Relaxed structures: Mg2RhGa

One point defect at a time was put into Mg2RhGa: Rh-on-Mg antisite; Ga-on-Rh antisite; Rh interstitial. The perfect cell has 32 atoms. Its lattice was held, and the atoms relaxed.

Mg2RhGa (P63/mmc), relaxed in r2SCAN:
{"group": "P6_3/mmc", "cell": {"a": 4.322, "c": 8.641}, "sites": [["Ga", "2b", 0, 0, 0.25], ["Mg", "4f", "1/3", "2/3", 0.5829], ["Rh", "2c", "1/3", "2/3", 0.25]]}

Mg2RhGa (P63/mmc), relaxed in PBEsol:
{"group": "P6_3/mmc", "cell": {"a": 4.315, "c": 8.572}, "sites": [["Ga", "2b", 0, 0, 0.25], ["Mg", "4f", "1/3", "2/3", 0.0818], ["Rh", "2d", "1/3", "2/3", 0.75]]}

A neutral Rh-on-Mg antisite in Mg2RhGa (P63/mmc), 32-atom cell, relaxed in r2SCAN:
{"group": "P3m1", "cell": {"a": 8.643, "c": 8.641}, "sites": [["Ga", "1b", "1/3", "2/3", 0.1896], ["Ga", "1b", "1/3", "2/3", 0.6859], ["Ga", "3d", 0.3315, 0.1658, 0.7713], ["Ga", "3d", 0.3413, 0.1706, 0.2971], ["Mg", "1a", 0, 0, 0.5711], ["Mg", "1a", 0, 0, 0.9046], ["Mg", "1c", "2/3", "1/3", 0.0787], ["Mg", "3d", 0.0321, 0.516, 0.9126], ["Mg", "3d", 0.1542, 0.3083, 0.0915], ["Mg", "3d", 0.1861, 0.3722, 0.4232], ["Mg", "3d", 0.5295, 0.059, 0.5718], ["Rh", "1a", 0, 0, 0.2628], ["Rh", "1c", "2/3", "1/3", 0.3752], ["Rh", "1c", "2/3", "1/3", 0.7785], ["Rh", "3d", 0.0092, 0.5046, 0.2389], ["Rh", "3d", 0.1669, 0.3338, 0.7448]]}

A neutral Rh-on-Mg antisite in Mg2RhGa (P63/mmc), 32-atom cell, relaxed in PBEsol:
{"group": "P3m1", "cell": {"a": 8.63, "c": 8.572}, "sites": [["Ga", "1c", "2/3", "1/3", 0.3114], ["Ga", "1c", "2/3", "1/3", 0.8075], ["Ga", "3d", 0.1629, 0.3257, 0.7042], ["Ga", "3d", 0.1675, 0.335, 0.2295], ["Mg", "1a", 0, 0, 0.9226], ["Mg", "1b", "1/3", "2/3", 0.0931], ["Mg", "1b", "1/3", "2/3", 0.4289], ["Mg", "3d", 0.0235, 0.5118, 0.9099], ["Mg", "3d", 0.2769, 0.1384, 0.4289], ["Mg", "3d", 0.3637, 0.1819, 0.0864], ["Mg", "3d", 0.5188, 0.0375, 0.576], ["Rh", "1a", 0, 0, 0.2252], ["Rh", "1a", 0, 0, 0.6237], ["Rh", "1b", "1/3", "2/3", 0.7391], ["Rh", "3d", 0.3416, 0.1708, 0.76], ["Rh", "3d", 0.5003, 0.0006, 0.2545]]}

A neutral Ga-on-Rh antisite in Mg2RhGa (P63/mmc), 32-atom cell, relaxed in r2SCAN:
{"group": "P-6m2", "cell": {"a": 8.643, "c": 8.641}, "sites": [["Ga", "1a", 0, 0, 0], ["Ga", "1b", 0, 0, 0.5], ["Ga", "1d", "1/3", "2/3", 0.5], ["Ga", "3j", 0.5, 0.0001, 0], ["Ga", "3k", 0.5045, 0.0089, 0.5], ["Mg", "2h", "1/3", "2/3", 0.163], ["Mg", "2i", "2/3", "1/3", 0.3327], ["Mg", "6n", 0.1617, 0.3233, 0.3318], ["Mg", "6n", 0.3373, 0.1687, 0.1671], ["Rh", "1e", "2/3", "1/3", 0], ["Rh", "3j", 0.1669, 0.3338, 0], ["Rh", "3k", 0.3315, 0.1658, 0.5]]}

A neutral Ga-on-Rh antisite in Mg2RhGa (P63/mmc), 32-atom cell, relaxed in PBEsol:
{"group": "P-6m2", "cell": {"a": 8.63, "c": 8.572}, "sites": [["Ga", "1c", "1/3", "2/3", 0], ["Ga", "1d", "1/3", "2/3", 0.5], ["Ga", "1e", "2/3", "1/3", 0], ["Ga", "3j", 0.3246, 0.1623, 0], ["Ga", "3k", 0.3331, 0.1666, 0.5], ["Mg", "2g", 0, 0, 0.1684], ["Mg", "2i", "2/3", "1/3", 0.3359], ["Mg", "6n", 0.0099, 0.505, 0.1694], ["Mg", "6n", 0.1647, 0.3294, 0.3321], ["Rh", "1b", 0, 0, 0.5], ["Rh", "3j", 0.1676, 0.3352, 0], ["Rh", "3k", 0.5003, 0.0006, 0.5]]}

A neutral Rh interstitial in Mg2RhGa (P63/mmc), 32-atom cell, relaxed in r2SCAN:
{"group": "P-3m1", "cell": {"a": 8.643, "c": 8.641}, "sites": [["Ga", "2c", 0, 0, 0.291], ["Ga", "6i", 0.0026, 0.5013, 0.75], ["Mg", "2d", "1/3", "2/3", 0.5926], ["Mg", "2d", "1/3", "2/3", 0.9196], ["Mg", "6i", 0.1689, 0.3377, 0.0861], ["Mg", "6i", 0.1709, 0.3418, 0.4241], ["Rh", "1a", 0, 0, 0], ["Rh", "2d", "1/3", "2/3", 0.2574], ["Rh", "6i", 0.1644, 0.3288, 0.7554]]}

A neutral Rh interstitial in Mg2RhGa (P63/mmc), 32-atom cell, relaxed in PBEsol:
{"group": "C2", "cell": {"a": 14.948, "b": 8.63, "c": 8.572, "beta": 90.0}, "sites": [["Ga", "4c", 0, 0.5011, 0.2068], ["Ga", "4c", 0.0013, 0.0011, 0.2503], ["Ga", "4c", 0.2493, 0.7531, 0.2504], ["Ga", "4c", 0.2493, 0.2491, 0.2503], ["Mg", "4c", 0.0845, 0.2475, 0.5854], ["Mg", "4c", 0.0846, 0.7548, 0.5854], ["Mg", "4c", 0.0855, 0.7577, 0.9251], ["Mg", "4c", 0.0855, 0.2445, 0.9252], ["Mg", "4c", "1/6", 0.0011, 0.092], ["Mg", "4c", "1/6", 0.0012, 0.421], ["Mg", "4c", 0.1691, 0.5011, 0.4146], ["Mg", "4c", 0.1711, 0.5012, 0.0748], ["Rh", "2b", 0, 0.5012, 0.5], ["Rh", "4c", 0.0821, 0.7473, 0.256], ["Rh", "4c", 0.0821, 0.255, 0.256], ["Rh", "4c", 0.1641, 0.5011, 0.744], ["Rh", "4c", "1/6", 0.0011, 0.758]]}
